Computed properties of MgLa6Ga (P4/mmm)

This crystal was derived from MgLa6Al (P4/mmm; itself made from La3Al by substitution) by replacing Al by Ga.

How was it computed?
Structure relaxed by PBEsol in a DFT program. Relaxed separately: the machine-learned potential PET-OMAD-S and r2SCAN.

Computing times, on virtual CPUs of a shared Intel Xeon (Granite Rapids) server
Method | k-points | One run
PBEsol | 8×8×4 | 2.1 min on 1 CPU
r2SCAN | 8×8×4 | 2.5 min on 1 CPU
PET-OMAD-S | n/a | under 1 s on 1 CPU
One run is the wall time to compute the 8-atom cell from scratch, at fixed geometry with those k-points, plus any analysis of its bands, orbitals and charges, which differs between methods.

The density of states is a broadened average over interpolated bands, and can be 20% or more from the value at the Fermi level itself.

Where are the atoms?
The crystal is tetragonal (P4/mmm). Its primitive cell in JSON:
{"lattice_angstrom": [[0.0, 4.9292, 0.0], [0.0, 0.0, 4.9292], [9.8484, 0.0, 0.0]], "species": ["Mg", "Ga", "La", "La", "La", "La", "La", "La"], "fractional": [[0.0, 0.0, 0.5], [0.0, 0.0, 0.0], [0.5, 0.5, 0.0], [0.5, 0.0, 0.2394], [0.0, 0.5, 0.2394], [0.5, 0.5, 0.5], [0.5, 0.0, 0.7606], [0.0, 0.5, 0.7606]]}

What does the calculation predict?
Property | Method and value
Formation energy (eV/atom) | PBEsol gives −0.149, PET-OMAD-S gives −0.246, r2SCAN gives −0.169
Volume per atom (Å³) | PBEsol gives 29.91, PET-OMAD-S gives 30.12, r2SCAN gives 31.93
Bulk modulus (GPa) | PET-OMAD-S gives 35
Density of states at E_F (states/eV per atom) | PBEsol gives 1.28, r2SCAN gives 1.26

It has no band gap in PBEsol, and the states at the Fermi level are mainly La d.

What is known of its stability?
At 0 K, PET-OMAD-S finds a vibration that is very soft or unstable.